Relaxed structures: InP

One point defect at a time was put into InP: In-on-P antisite; In vacancy. The perfect cell has 32 atoms. Its lattice was held, and the atoms relaxed.

A neutral In-on-P antisite in InP (Fm-3m), 32-atom cell, relaxed in r2SCAN (our DFT code):
{"group": "Im-3m", "cell": {"a": 10.991}, "sites": [["In", "2a", 0, 0, 0], ["In", "8c", 0.25, 0.25, 0.25], ["In", "12d", 0, 0.25, 0.5], ["In", "12e", 0, 0, 0.2673], ["P", "6b", 0, 0, 0.5], ["P", "24h", 0, 0.2491, 0.2491]]}

A neutral In-on-P antisite in InP (Fm-3m), 32-atom cell, relaxed in PBEsol (VASP):
{"group": "Im-3m", "cell": {"a": 10.919}, "sites": [["In", "2a", 0, 0, 0], ["In", "8c", 0.25, 0.25, 0.25], ["In", "12d", 0, 0.25, 0.5], ["In", "12e", 0, 0, 0.2664], ["P", "6b", 0, 0, 0.5], ["P", "24h", 0, 0.249, 0.249]]}

A neutral In vacancy in InP (Fm-3m), 32-atom cell, relaxed in r2SCAN (our DFT code):
{"group": "Im-3m", "cell": {"a": 10.991}, "sites": [["In", "6b", 0, 0, 0.5], ["In", "24h", 0, 0.2481, 0.2481], ["P", "8c", 0.25, 0.25, 0.25], ["P", "12d", 0, 0.25, 0.5], ["P", "12e", 0, 0, 0.2634]]}

A neutral In vacancy in InP (Fm-3m), 32-atom cell, relaxed in PBEsol (VASP):
{"group": "Im-3m", "cell": {"a": 10.919}, "sites": [["In", "6b", 0, 0, 0.5], ["In", "24h", 0, 0.2482, 0.2482], ["P", "8c", 0.25, 0.25, 0.25], ["P", "12d", 0, 0.25, 0.5], ["P", "12e", 0, 0, 0.2631]]}
